Hexagonal TiMgGa from first principles

This crystal was modelled from TiZnGa (P63/mmc) by replacing Zn by Mg.

r2SCAN: meta-GGA DFT (our DFT code), gave the structure
HSE06: hybrid DFT (our DFT code), relaxed for itself
PBEsol: plane-wave DFT (our DFT code), relaxed for itself
PET-MAD-S 1.6: machine-learned potential, relaxed for itself

Computing times, on virtual CPUs of a shared AMD EPYC server
Method | k-points | One run
r2SCAN (our DFT code) | 11×11×7 | 35 s on 1 CPU
r2SCAN (VASP) | 11×11×7 | not given
PBEsol (our DFT code) | 11×11×7 | 23 s on 1 CPU
r2SCAN+D3(BJ)-ATM (our DFT code) | 11×11×7 | 45 s on 2 CPUs
HSEsol (our DFT code) | 10×10×7 | 49 s on 8 CPUs
HSE06 (our DFT code) | 10×10×7 | 55 s on 8 CPUs
PET-MAD-S 1.6 | n/a | under 1 s on 1 CPU
PBEsol+DMFT (w2dynamics) | 14×14×8 | not given
One run is the wall time to compute the 6-atom cell from scratch, at fixed geometry with those k-points, plus any analysis of its bands, orbitals and charges, which differs between methods. DMFT's k-points and times are for primitive cells, which can have fewer atoms, and one run covers its bands and all the iterations of its loop.

HSE06 tends to make a metal's bands too wide and its moments too large, so a GGA is often nearer to measurement. The density of states is a broadened average over interpolated bands, and can be 20% or more from the value at the Fermi level itself.

data_TiMgGa
_symmetry_space_group_name_H-M 'P63/mmc'
_symmetry_Int_Tables_number 194
_cell_length_a 4.466
_cell_length_b 4.466
_cell_length_c 5.899
_cell_angle_alpha 90
_cell_angle_beta 90
_cell_angle_gamma 120
loop_
_atom_site_label
_atom_site_fract_x
_atom_site_fract_y
_atom_site_fract_z
Ti1 0 0 0
Mg1 0.3333 0.6667 0.25
Ga1 0.6667 0.3333 0.25

Property | Method and value
Formation energy (eV/atom) | r2SCAN gives −0.221, HSE06 gives −0.182, PBEsol gives −0.197, PET-MAD-S 1.6 gives −0.193
Volume per atom (Å³) | r2SCAN gives 16.98, HSE06 gives 16.94, PBEsol gives 16.73, PET-MAD-S 1.6 gives 17.09
Bulk modulus (GPa) | r2SCAN gives 92, HSE06 gives 93, PBEsol gives 91, PET-MAD-S 1.6 gives 85
Density of states within 0.4 eV of E_F (states/eV per atom) | r2SCAN gives 0.59, HSE06 gives 0.39, PBEsol gives 0.68
Shear modulus (GPa) | r2SCAN gives 63, HSE06 gives 62, PBEsol gives 61, PET-MAD-S 1.6 gives 55
Debye temperature from elasticity (K) | r2SCAN gives 473, HSE06 gives 470, PBEsol gives 466, PET-MAD-S 1.6 gives 445

It has no band gap in r2SCAN, and the states at the Fermi level are mainly Ti d. It has none in HSEsol or HSE06 either. Dynamical mean-field theory (PBEsol+DMFT in w2dynamics; U = 3.7 eV and J = 0.57 eV on Ti d) describes the paramagnet at 600 K. Such results depend on U and J. The paramagnet is a Fermi liquid. It has a mass enhancement of 1.3 and no large unscreened d moment.

At 0 K, PBEsol finds no imaginary vibration at the zone centre.